Computed properties of NiZnInSn (P3m1)

This crystal was built from NiZnInSb (P3m1; itself made from SnCu by substitution) by replacing Sb by Sn.

How was it computed?
VASP relaxed the cell in PBE, with PBE PAW potentials (Ni, Zn, In_d, Sn_d), a 450 eV cutoff, Gaussian smearing of 0.1 eV. A copy was also relaxed with the machine-learned potential SevenNet-0.

Computing times, on virtual CPUs of a shared server
Method | k-points | One run
PBE (VASP) | 10×10×7 | 64 s on 1 CPU
r2SCAN (VASP) | 10×10×7 | 5.1 min on 2 CPUs
SevenNet-0 | n/a | under 1 s on 1 CPU
One run is the wall time to compute the 4-atom cell from scratch, at fixed geometry with those k-points, plus any analysis of its bands, orbitals and charges, which differs between methods.

The density of states is a broadened average over interpolated bands, and can be 20% or more from the value at the Fermi level itself. The properties listed below are for a state with no moment on Ni. The Fermi velocity is from interpolated bands, which at times puts it 10 to 20% too low.

Where are the atoms?
data_NiZnInSn
_symmetry_space_group_name_H-M 'P3m1'
_symmetry_Int_Tables_number 156
_cell_length_a 4.242
_cell_length_b 4.242
_cell_length_c 5.057
_cell_angle_alpha 90
_cell_angle_beta 90
_cell_angle_gamma 120
loop_
_atom_site_label
_atom_site_fract_x
_atom_site_fract_y
_atom_site_fract_z
Ni1 0 0 0.9967
Zn1 0 0 0.4979
In1 0.3333 0.6667 0.2099
Sn1 0.6667 0.3333 0.7955

What is known of its stability?
At 0 K, SevenNet-0 finds no imaginary vibration in a supercell of 32 atoms.

What does the calculation predict?
Formation energy (eV/atom): PBE gives −0.106, SevenNet-0 gives −0.170
Volume per atom (Å³): PBE gives 19.70, SevenNet-0 gives 19.45
Bulk modulus (GPa): SevenNet-0 gives 76
Density of states at E_F (states/eV per atom): PBE gives 0.46
Mean Fermi velocity (10⁵ m/s): PBE gives 7.8

It has no band gap in PBE.